Relaxed structures: CdHg2Zn2Te5

Films of CdHg2Zn2Te5 with (100) faces were cut to different thicknesses. Each has the bulk's composition, and bare surfaces. Indices refer to the conventional cell of the ordered crystal (I-4m2). The in-plane lattice was held at the bulk's, and all atoms relaxed.

CdHg2Zn2Te5 (I-4m2), relaxed in HSE06:
{"group": "I-4m2", "cell": {"a": 4.514, "c": 32.105}, "sites": [["Cd", "2b", 0, 0, 0.5], ["Hg", "4e", 0, 0, 0.3028], ["Te", "2c", 0, 0.5, 0.25], ["Te", "4f", 0, 0.5, 0.0531], ["Te", "4f", 0, 0.5, 0.6441], ["Zn", "4e", 0, 0, 0.0987]]}

CdHg2Zn2Te5 (I-4m2), relaxed in PBEsol:
{"group": "I-4m2", "cell": {"a": 4.465, "c": 31.772}, "sites": [["Cd", "2b", 0, 0, 0.5], ["Hg", "4e", 0, 0, 0.3032], ["Te", "2c", 0, 0.5, 0.25], ["Te", "4f", 0, 0.5, 0.0531], ["Te", "4f", 0, 0.5, 0.6433], ["Zn", "4e", 0, 0, 0.0983]]}

CdHg2Zn2Te5 (I-4m2), relaxed in r2SCAN:
{"group": "I-4m2", "cell": {"a": 4.5, "c": 32.131}, "sites": [["Cd", "2b", 0, 0, 0.5], ["Hg", "4e", 0, 0, 0.3032], ["Te", "2c", 0, 0.5, 0.25], ["Te", "4f", 0, 0.5, 0.0532], ["Te", "4f", 0, 0.5, 0.6433], ["Zn", "4e", 0, 0, 0.0984]]}

The (100) surface of CdHg2Zn2Te5 (I-4m2), 4.5 Å film, relaxed in HSE06:
20
Lattice="4.5138 0 0 0 32.1031 0 0 0 15.2324" pbc="T T F"
Te 0 7.759 6.198
Te 0 20.47 6.222
Te 0 1.549 6.255
Te 0 14.126 6.338
Te 0 27.194 6.278
Zn 2.257 19.467 7.197
Cd 2.257 0.287 7.26
Hg 2.257 6.537 7.266
Zn 2.257 13.103 7.275
Hg 2.257 25.947 7.314
Hg 0 9.895 7.918
Zn 0 3.415 8.035
Cd 0 16.339 7.972
Hg 0 22.589 7.967
Zn 0 29.154 7.958
Te 2.257 30.177 8.894
Te 2.257 4.418 9.01
Te 2.257 11.142 8.954
Te 2.257 17.601 8.977
Te 2.257 23.81 9.034

The (100) surface of CdHg2Zn2Te5 (I-4m2), 4.5 Å film, relaxed in PBEsol:
20
Lattice="4.4647 0 0 0 31.7722 0 0 0 15.2324" pbc="T T F"
Te 0 1.522 6.235
Te 0 7.672 6.228
Te 0 20.209 6.215
Te 0 13.997 6.309
Te 0 26.961 6.283
Zn 2.232 19.237 7.212
Cd 2.232 0.284 7.271
Hg 2.232 6.449 7.306
Zn 2.232 12.997 7.261
Hg 2.232 25.703 7.317
Hg 0 9.816 7.915
Hg 0 22.335 7.927
Zn 0 3.351 8.021
Cd 0 16.17 7.961
Zn 0 28.884 7.971
Te 2.232 11.075 8.949
Te 2.232 29.883 8.924
Te 2.232 4.323 9.018
Te 2.232 17.408 8.998
Te 2.232 23.559 9.004

The (100) surface of CdHg2Zn2Te5 (I-4m2), 4.5 Å film, relaxed in r2SCAN:
20
Lattice="4.5004 0 0 0 32.1312 0 0 0 15.2324" pbc="T T F"
Te 0 7.762 6.191
Te 0 20.462 6.218
Te 0 1.558 6.256
Te 0 14.129 6.344
Te 0 27.237 6.275
Zn 2.25 19.48 7.203
Cd 2.25 0.295 7.276
Hg 2.25 6.535 7.285
Zn 2.25 13.122 7.285
Hg 2.25 25.977 7.33
Hg 0 9.911 7.903
Hg 0 22.601 7.947
Zn 0 29.188 7.947
Zn 0 3.414 8.029
Cd 0 16.36 7.956
Te 2.25 30.195 8.889
Te 2.25 4.397 9.015
Te 2.25 11.172 8.958
Te 2.25 17.624 8.976
Te 2.25 23.827 9.041

The (100) surface of CdHg2Zn2Te5 (I-4m2), 6.7 Å film, relaxed in HSE06:
30
Lattice="4.5138 0 0 0 32.1031 0 0 0 17.4647" pbc="T T F"
Te 0 8.087 6.235
Te 0 14.318 6.285
Te 0 20.607 6.262
Te 0 1.753 6.371
Te 0 27.426 6.378
Hg 2.257 6.658 6.931
Zn 2.257 19.43 6.94
Cd 2.257 0.28 6.963
Zn 2.257 13.141 6.965
Hg 2.257 25.965 6.996
Zn 0 2.99 8.732
Te 2.257 4.533 8.732
Hg 0 9.41 8.732
Te 2.257 11.211 8.732
Cd 0 15.757 8.732
Te 2.257 17.521 8.732
Hg 0 21.991 8.732
Te 2.257 23.785 8.732
Zn 0 28.674 8.732
Te 2.257 30.215 8.732
Cd 2.257 0.28 10.502
Hg 2.257 6.658 10.533
Zn 2.257 13.141 10.5
Zn 2.257 19.43 10.525
Hg 2.257 25.965 10.469
Te 0 1.753 11.093
Te 0 27.426 11.087
Te 0 8.087 11.23
Te 0 14.318 11.179
Te 0 20.607 11.202

The (100) surface of CdHg2Zn2Te5 (I-4m2), 6.7 Å film, relaxed in PBEsol:
30
Lattice="4.4647 0 0 0 31.7722 0 0 0 17.4647" pbc="T T F"
Te 0 8.027 6.242
Te 0 14.183 6.293
Te 0 20.373 6.265
Te 0 1.751 6.389
Te 0 27.16 6.398
Cd 2.232 0.293 7.026
Hg 2.232 6.603 6.977
Zn 2.232 13.035 7.011
Zn 2.232 19.224 6.98
Hg 2.232 25.698 7.05
Zn 0 2.95 8.732
Te 2.232 4.464 8.732
Hg 0 9.31 8.732
Te 2.232 11.102 8.732
Cd 0 15.573 8.732
Te 2.232 17.318 8.732
Hg 0 21.713 8.732
Te 2.232 23.499 8.732
Zn 0 28.366 8.732
Te 2.232 29.879 8.732
Cd 2.232 0.293 10.438
Hg 2.232 25.698 10.415
Hg 2.232 6.603 10.488
Zn 2.232 13.035 10.453
Zn 2.232 19.224 10.485
Te 0 1.751 11.075
Te 0 27.16 11.067
Te 0 8.027 11.222
Te 0 14.183 11.171
Te 0 20.373 11.2

The (100) surface of CdHg2Zn2Te5 (I-4m2), 6.7 Å film, relaxed in r2SCAN:
30
Lattice="4.5004 0 0 0 32.1312 0 0 0 17.4647" pbc="T T F"
Te 0 8.112 6.221
Te 0 20.592 6.247
Te 0 14.328 6.285
Te 0 1.768 6.38
Te 0 27.466 6.39
Cd 2.25 0.294 6.998
Hg 2.25 6.677 6.957
Zn 2.25 13.175 6.994
Zn 2.25 19.442 6.957
Hg 2.25 25.992 7.034
Zn 0 2.992 8.732
Te 2.25 4.525 8.732
Hg 0 9.405 8.732
Te 2.25 11.238 8.732
Cd 0 15.76 8.732
Te 2.25 17.536 8.732
Hg 0 21.953 8.732
Te 2.25 23.775 8.732
Zn 0 28.698 8.732
Te 2.25 30.231 8.732
Hg 2.25 25.992 10.43
Cd 2.25 0.294 10.467
Hg 2.25 6.677 10.508
Zn 2.25 13.175 10.47
Zn 2.25 19.442 10.507
Te 0 1.768 11.085
Te 0 27.466 11.075
Te 0 8.112 11.243
Te 0 14.328 11.18
Te 0 20.592 11.217

The (100) surface of CdHg2Zn2Te5 (I-4m2), 8.9 Å film, relaxed in HSE06:
40
Lattice="4.5138 0 0 0 32.1031 0 0 0 19.6971" pbc="T T F"
Te 0 1.773 6.2
Te 0 8.074 6.179
Te 0 20.495 6.247
Te 0 27.395 6.219
Te 0 14.298 6.371
Cd 2.257 0.372 6.958
Hg 2.257 6.7 7.036
Hg 2.257 26.019 7.031
Zn 2.257 19.433 7.119
Zn 2.257 13.195 7.178
Hg 0 22.227 8.432
Zn 0 28.788 8.444
Zn 0 3.108 8.462
Hg 0 9.591 8.502
Te 2.257 30.273 8.648
Cd 0 15.89 8.685
Te 2.257 4.568 8.776
Te 2.257 23.906 8.799
Te 2.257 11.274 8.95
Te 2.257 17.602 8.976
Te 0 1.551 10.721
Te 0 27.326 10.747
Te 0 7.854 10.898
Te 0 20.62 10.921
Te 0 14.221 11.049
Cd 2.257 31.941 11.012
Zn 2.257 19.159 11.235
Hg 2.257 25.643 11.195
Hg 2.257 6.175 11.265
Zn 2.257 12.736 11.253
Zn 0 29.247 12.519
Zn 0 3.381 12.578
Hg 0 9.967 12.666
Cd 0 16.424 12.739
Hg 0 22.751 12.661
Te 2.257 30.35 13.326
Te 2.257 4.444 13.45
Te 2.257 11.344 13.479
Te 2.257 17.824 13.498
Te 2.257 24.125 13.518

The (100) surface of CdHg2Zn2Te5 (I-4m2), 8.9 Å film, relaxed in PBEsol:
40
Lattice="4.4647 0 0 0 31.7722 0 0 0 19.6971" pbc="T T F"
Te 0 1.76 6.233
Te 0 8.001 6.197
Te 0 20.277 6.261
Te 0 27.14 6.252
Te 0 14.162 6.392
Cd 2.232 0.38 7.036
Hg 2.232 6.637 7.083
Hg 2.232 25.766 7.094
Zn 2.232 13.087 7.229
Zn 2.232 19.244 7.156
Zn 0 3.055 8.486
Hg 0 9.484 8.529
Hg 0 21.962 8.467
Zn 0 28.486 8.47
Cd 0 15.721 8.699
Te 2.232 29.946 8.678
Te 2.232 4.495 8.79
Te 2.232 23.646 8.825
Te 2.232 11.167 8.964
Te 2.232 17.421 8.988
Te 0 1.535 10.709
Te 0 27.053 10.733
Te 0 7.76 10.872
Te 0 20.381 10.907
Te 0 14.06 11.02
Cd 2.232 31.607 10.998
Hg 2.232 6.076 11.23
Zn 2.232 12.6 11.227
Zn 2.232 18.941 11.211
Hg 2.232 25.37 11.169
Zn 0 3.358 12.541
Zn 0 28.973 12.468
Hg 0 9.88 12.603
Hg 0 22.524 12.614
Cd 0 16.266 12.661
Te 2.232 30.048 13.305
Te 2.232 4.391 13.436
Te 2.232 11.253 13.446
Te 2.232 17.646 13.464
Te 2.232 23.887 13.5

The (100) surface of CdHg2Zn2Te5 (I-4m2), 8.9 Å film, relaxed in r2SCAN:
40
Lattice="4.5004 0 0 0 32.1312 0 0 0 19.6971" pbc="T T F"
Te 0 1.789 6.208
Te 0 8.081 6.159
Te 0 20.475 6.238
Te 0 27.438 6.235
Te 0 14.301 6.377
Cd 2.25 0.393 6.997
Hg 2.25 6.708 7.067
Zn 2.25 19.446 7.138
Hg 2.25 26.056 7.085
Zn 2.25 13.222 7.207
Hg 0 22.226 8.414
Zn 0 28.819 8.449
Zn 0 3.106 8.466
Hg 0 9.607 8.475
Te 2.25 30.294 8.65
Cd 0 15.897 8.69
Te 2.25 4.553 8.784
Te 2.25 23.914 8.823
Te 2.25 11.3 8.959
Te 2.25 17.62 8.984
Te 0 1.555 10.713
Te 0 27.366 10.738
Te 0 7.849 10.874
Te 0 20.619 10.913
Te 0 14.229 11.047
Cd 2.25 31.962 11.007
Zn 2.25 12.753 11.248
Zn 2.25 19.171 11.231
Hg 2.25 25.673 11.222
Hg 2.25 6.161 11.283
Zn 0 29.288 12.49
Zn 0 3.38 12.559
Hg 0 9.99 12.612
Hg 0 22.773 12.63
Cd 0 16.458 12.701
Te 2.25 30.367 13.32
Te 2.25 4.41 13.459
Te 2.25 11.373 13.462
Te 2.25 17.855 13.489
Te 2.25 24.146 13.538
